Relaxed structures: In2NAs

One point defect at a time was put into In2NAs: As vacancy; In-on-As antisite; As interstitial. The perfect cell has 28 atoms. Its lattice was held, and the atoms relaxed.

A neutral As vacancy in In2NAs (R3m), 28-atom cell, relaxed in PBE (VASP):
{"group": "R3", "cell": {"a": 10.391, "c": 20.023}, "sites": [["As", "9b", 0.0679, 0.2565, 0.022], ["As", "9b", 0.1517, 0.7384, 0.3571], ["In", "3a", 0, 0, 0.2009], ["In", "3a", 0, 0, 0.7491], ["In", "9b", 0.0337, 0.1892, 0.4165], ["In", "9b", 0.043, 0.239, 0.8864], ["In", "9b", 0.1418, 0.7151, 0.2225], ["In", "9b", 0.1493, 0.7338, 0.7436], ["N", "3a", 0, 0, 0.8587], ["N", "9b", 0.0479, 0.234, 0.5258], ["N", "9b", 0.1461, 0.7176, 0.8553]]}

A neutral In-on-As antisite in In2NAs (R3m), 28-atom cell, relaxed in PBE (VASP):
28
Lattice="1.9636 5.6685 -6.6744 3.9272 -4.5348 -6.6744 -5.8909 -1.1337 -6.6744" pbc="T T T"
In -2.166 0.936 -15.551
In 0.411 -2.077 -15.463
In 1.718 0.708 -15.42
N -2.196 0.918 -13.362
N 5.615 1.179 -13.375
N 0.016 -2.26 -13.271
N 1.86 1.131 -13.253
In -1.909 -3.413 -12.733
In -0.15 -0.024 -12.683
In 3.751 0.072 -12.702
In -2.809 2.964 -12.65
In -0.62 4.176 -11.414
As 4.078 -0.221 -10.057
As -2.078 -3.522 -9.972
As 1.637 -3.486 -10.014
As -0.069 0.109 -9.987
As 1.798 3.467 -10.036
As -3.815 0.069 -9.922
In 1.951 -1.092 -8.826
In -0.332 2.402 -8.753
In -1.903 -1.242 -8.68
N 2.049 -1.175 -6.636
N -1.461 -0.88 -6.577
N -0.005 2.367 -6.579
In 0.228 -2.331 -6.111
In 1.832 1 -5.987
In -1.892 1.334 -6.033
In -0.086 0.18 -2.212

A neutral As interstitial in In2NAs (R3m), 28-atom cell, relaxed in PBE (VASP):
29
Lattice="1.9636 5.6685 -6.6744 3.9272 -4.5348 -6.6744 -5.8909 -1.1337 -6.6744" pbc="T T T"
In 1.905 1.034 -15.547
In -0.179 -2.339 -15.381
In -2.024 1.022 -15.427
N 1.987 0.9 -13.366
N -2.178 0.888 -13.271
N 5.761 1.102 -13.291
N -0.188 -2.133 -13.233
In 3.914 -0.064 -12.752
In -0.127 0.045 -12.727
In -1.95 -3.46 -12.604
In -2.444 3.022 -12.629
As 1.934 -3.666 -10.239
As -4.154 0.063 -10.21
As 3.834 -0.061 -10.071
As 0.192 -0.007 -10.108
As -2.152 3.237 -9.966
As 2.028 3.355 -10.05
As -2.045 -3.369 -9.912
In -2.018 -0.881 -9.18
In 1.979 -1.444 -8.872
In -0.008 2.271 -8.9
N -2.218 -0.137 -7.209
N 2.03 -1.328 -6.686
N 0.054 2.335 -6.72
In 1.801 0.904 -6.167
In -2.017 1.692 -6.153
In 0.305 -2.633 -6.064
As -2.058 -1.418 -5.914
In -0.001 -0.062 -2.118
